Relaxed structures: Pd4NiAl5

In Pd4NiAl5, one Al atom in 20 (site 1 of 3) was replaced by Fe, Ge or In. All runs used one cell of 40 atoms, in which the atoms and the lattice relaxed.

Pd4NiAl5 (P4/mmm), relaxed in r2SCAN:
{"group": "P4/mmm", "cell": {"a": 2.998, "c": 15.27}, "sites": [["Al", "1d", 0.5, 0.5, 0.5], ["Al", "2h", 0.5, 0.5, 0.0891], ["Al", "2h", 0.5, 0.5, 0.2946], ["Ni", "1a", 0, 0, 0], ["Pd", "2g", 0, 0, 0.1923], ["Pd", "2g", 0, 0, 0.3969]]}

Pd4NiAl5 (P4/mmm), relaxed in PBEsol:
{"group": "P4/mmm", "cell": {"a": 2.991, "c": 15.223}, "sites": [["Al", "1d", 0.5, 0.5, 0.5], ["Al", "2h", 0.5, 0.5, 0.0894], ["Al", "2h", 0.5, 0.5, 0.2947], ["Ni", "1a", 0, 0, 0], ["Pd", "2g", 0, 0, 0.1924], ["Pd", "2g", 0, 0, 0.3969]]}

Fe substituting for Al (site 1 of 3) in Pd4NiAl5 (P4/mmm), 1 in 20, spin-polarized, relaxed in r2SCAN:
{"group": "I4/mmm", "cell": {"a": 5.996, "c": 30.519}, "sites": [["Al", "2a", 0, 0, 0], ["Al", "4c", 0, 0.5, 0], ["Al", "4e", 0, 0, 0.1024], ["Al", "4e", 0, 0, 0.2054], ["Al", "4e", 0, 0, 0.2947], ["Al", "4e", 0, 0, 0.3981], ["Al", "8g", 0, 0.5, 0.1025], ["Al", "8g", 0, 0.5, 0.2054], ["Fe", "2b", 0, 0, 0.5], ["Ni", "8f", 0.25, 0.25, 0.25], ["Pd", "16m", 0.2488, 0.2488, 0.0519], ["Pd", "16m", 0.2499, 0.2499, 0.3461]]}

Fe substituting for Al (site 1 of 3) in Pd4NiAl5 (P4/mmm), 1 in 20, spin-polarized, relaxed in PBEsol:
{"group": "I4/mmm", "cell": {"a": 5.978, "c": 30.425}, "sites": [["Al", "2a", 0, 0, 0], ["Al", "4c", 0, 0.5, 0], ["Al", "4e", 0, 0, 0.1022], ["Al", "4e", 0, 0, 0.2052], ["Al", "4e", 0, 0, 0.2949], ["Al", "4e", 0, 0, 0.3985], ["Al", "8g", 0, 0.5, 0.1023], ["Al", "8g", 0, 0.5, 0.2052], ["Fe", "2b", 0, 0, 0.5], ["Ni", "8f", 0.25, 0.25, 0.25], ["Pd", "16m", 0.2492, 0.2492, 0.0518], ["Pd", "16m", 0.2499, 0.2499, 0.3462]]}

Ge substituting for Al (site 1 of 3) in Pd4NiAl5 (P4/mmm), 1 in 20, relaxed in r2SCAN:
{"group": "I4/mmm", "cell": {"a": 6.016, "c": 30.442}, "sites": [["Al", "2a", 0, 0, 0], ["Al", "4c", 0, 0.5, 0], ["Al", "4e", 0, 0, 0.1023], ["Al", "4e", 0, 0, 0.2055], ["Al", "4e", 0, 0, 0.2946], ["Al", "4e", 0, 0, 0.3962], ["Al", "8g", 0, 0.5, 0.1028], ["Al", "8g", 0, 0.5, 0.2054], ["Ge", "2b", 0, 0, 0.5], ["Ni", "8f", 0.25, 0.25, 0.25], ["Pd", "16m", 0.2492, 0.2492, 0.0521], ["Pd", "16m", 0.2497, 0.2497, 0.154]]}

Ge substituting for Al (site 1 of 3) in Pd4NiAl5 (P4/mmm), 1 in 20, relaxed in PBEsol:
{"group": "I4/mmm", "cell": {"a": 6.001, "c": 30.363}, "sites": [["Al", "2a", 0, 0, 0], ["Al", "4c", 0, 0.5, 0], ["Al", "4e", 0, 0, 0.1024], ["Al", "4e", 0, 0, 0.2053], ["Al", "4e", 0, 0, 0.2947], ["Al", "4e", 0, 0, 0.3964], ["Al", "8g", 0, 0.5, 0.1028], ["Al", "8g", 0, 0.5, 0.2053], ["Ge", "2b", 0, 0, 0.5], ["Ni", "8f", 0.25, 0.25, 0.25], ["Pd", "16m", 0.2491, 0.2491, 0.0521], ["Pd", "16m", 0.2497, 0.2497, 0.154]]}

In substituting for Al (site 1 of 3) in Pd4NiAl5 (P4/mmm), 1 in 20, relaxed in r2SCAN:
{"group": "I4/mmm", "cell": {"a": 6.018, "c": 30.691}, "sites": [["Al", "2a", 0, 0, 0], ["Al", "4c", 0, 0.5, 0], ["Al", "4e", 0, 0, 0.1049], ["Al", "4e", 0, 0, 0.2057], ["Al", "4e", 0, 0, 0.2941], ["Al", "4e", 0, 0, 0.3961], ["Al", "8g", 0, 0.5, 0.104], ["Al", "8g", 0, 0.5, 0.2058], ["In", "2b", 0, 0, 0.5], ["Ni", "8f", 0.25, 0.25, 0.25], ["Pd", "16m", 0.2442, 0.2442, 0.0545], ["Pd", "16m", 0.2493, 0.2493, 0.3452]]}

In substituting for Al (site 1 of 3) in Pd4NiAl5 (P4/mmm), 1 in 20, relaxed in PBEsol:
{"group": "I4/mmm", "cell": {"a": 6.005, "c": 30.583}, "sites": [["Al", "2a", 0, 0, 0], ["Al", "4c", 0, 0.5, 0], ["Al", "4e", 0, 0, 0.1049], ["Al", "4e", 0, 0, 0.2055], ["Al", "4e", 0, 0, 0.2942], ["Al", "4e", 0, 0, 0.3963], ["Al", "8g", 0, 0.5, 0.1039], ["Al", "8g", 0, 0.5, 0.2056], ["In", "2b", 0, 0, 0.5], ["Ni", "8f", 0.25, 0.25, 0.25], ["Pd", "16m", 0.244, 0.244, 0.0545], ["Pd", "16m", 0.2492, 0.2492, 0.3453]]}
